Cd3Al (P-6m2)

Cd3Al was derived from In3Al (P-6m2; itself made from In by substitution) by replacing In by Cd.

Quantum ESPRESSO relaxed the cell in PBE, with GBRV 1.5 ultrasoft PBE pseudopotentials, cutoffs of 60 Ry for the orbitals and 480 Ry for the density, and Gaussian smearing of 0.1 eV. A copy was also relaxed with the machine-learned potential PET-OMat-S.

Computing times, on virtual CPUs of a shared server
Method | k-points | One run
PBE (Quantum ESPRESSO) | 13×13×3 | 3 min on 1 CPU
SCAN (VASP) | 13×13×3 | not given
PET-OMat-S | n/a | under 1 s on 1 CPU
One run is the wall time to compute the 4-atom cell from scratch, at fixed geometry with those k-points, plus any analysis of its bands, orbitals and charges, which differs between methods.

A machine-learned potential finds that this structure, once disturbed, distorts and gains at least 6 meV per atom. The density of states is a broadened average over interpolated bands, and can be 20% or more from the value at the Fermi level itself. The Fermi velocity is from interpolated bands, which at times puts it 10 to 20% too low.

{"space_group": "P-6m2 (No. 187)", "abc_angstrom": [3.002, 3.002, 10.863], "angles": [90, 90, 120], "sites": [["Al", "1f", 0.6667, 0.3333, 0.5], ["Cd", "2h", 0.3333, 0.6667, 0.2591], ["Cd", "1e", 0.6667, 0.3333, 0]]}

At 0 K, PET-OMat-S finds almost no stiffness against one strain. In PBE it is unstable against its elements.

Property | PBE | PET-OMat-S
Formation energy (eV/atom) | 0.087 | 0.073
Volume per atom (Å³) | 21.20 | 21.54
Density of states at E_F (states/eV per atom) | 0.35 | n/a
Mean Fermi velocity (10⁵ m/s) | 9.0 | n/a

It has no band gap in PBE. With 17×17×5 k-points in place of 13×13×3, PBE gives a density of states at E_F of 0.41 states/eV per atom and a mean Fermi velocity of 9.8 × 10⁵ m/s.